Relaxed structures: PtCoO2

In PtCoO2, every Pt atom was replaced by Cu or Pd. Each began in the structure of PtCoO2, and the atoms and the lattice relaxed within its symmetry.

PtCoO2 (R-3m), relaxed in SG4 (VASP):
{"group": "R-3m", "cell": {"a": 2.804, "c": 17.736}, "sites": [["Co", "3a", 0, 0, 0], ["O", "6c", 0, 0, 0.3879], ["Pt", "3b", 0, 0, 0.5]]}

PtCoO2 (R-3m), relaxed in LDA (GPAW):
{"group": "R-3m", "cell": {"a": 2.788, "c": 17.514}, "sites": [["Co", "3a", 0, 0, 0], ["O", "6c", 0, 0, 0.3883], ["Pt", "3b", 0, 0, 0.5]]}

CuCoO2 (R-3m), relaxed in SG4 (VASP):
{"group": "R-3m", "cell": {"a": 2.816, "c": 16.872}, "sites": [["Co", "3a", 0, 0, 0], ["Cu", "3b", 0, 0, 0.5], ["O", "6c", 0, 0, 0.3907]]}

PdCoO2 (R-3m), relaxed in SG4 (VASP):
{"group": "R-3m", "cell": {"a": 2.812, "c": 17.634}, "sites": [["Co", "3a", 0, 0, 0], ["O", "6c", 0, 0, 0.3875], ["Pd", "3b", 0, 0, 0.5]]}
